Monoclinic Ti4V3N7 from first principles

The starting structure is that of TiN (Fm-3m), with 3/7 of the Ti replaced by V in one ordered arrangement.

We optimised the atoms and lattice with plane-wave r2SCAN in VASP, keeping the symmetry. For comparison we relaxed it with PBEsol (Quantum ESPRESSO) and the machine-learned potential PET-OMAD-S.

Computing times, on virtual CPUs of a shared AMD EPYC server
Method | k-points | One run
r2SCAN (VASP) | 10×10×3 | not given
r2SCAN (GPAW) | 10×10×3 | not given
PBEsol (Quantum ESPRESSO) | 10×10×3 | 6.2 min on 16 CPUs
TPSS (Quantum ESPRESSO) | 10×10×3 | 38 min on 12 CPUs
PET-OMAD-S | n/a | under 1 s on 1 CPU
One run is the wall time to compute the 14-atom cell from scratch, at fixed geometry with those k-points, plus any analysis of its bands, orbitals and charges, which differs between methods.

The density of states is a broadened average over interpolated bands, and can be 20% or more from the value at the Fermi level itself.

The crystal is monoclinic, C2/m (No. 12), with a = 9.753 Å, b = 2.950 Å, c = 8.969 Å, β = 95.3°. Its sites are N 4i (0.287, 0, 0.147), 4i (0.143, 0, 0.572), 4i (0.572, 0, 0.282), 2a (0, 0, 0); Ti 4i (0.210, 0, 0.360), 4i (0.069, 0, 0.788); V 4i (0.659, 0, 0.064), 2d (0, 1/2, 1/2).

Method | Formation energy (eV/atom) | Volume per atom (Å³) | Bulk modulus (GPa) | Density of states within 0.4 eV of E_F (states/eV per atom)
r2SCAN | −1.653 | 9.18 | n/a | 0.45
PBEsol | −1.660 | 8.94 | n/a | 0.48
PET-OMAD-S | −1.631 | 8.93 | 273 | n/a

It has no band gap in r2SCAN, and the states at the Fermi level are mainly V d and Ti d.

At 0 K, PET-OMAD-S finds it unstable, with imaginary vibration in a supercell of 56 atoms (down to 216i cm⁻¹).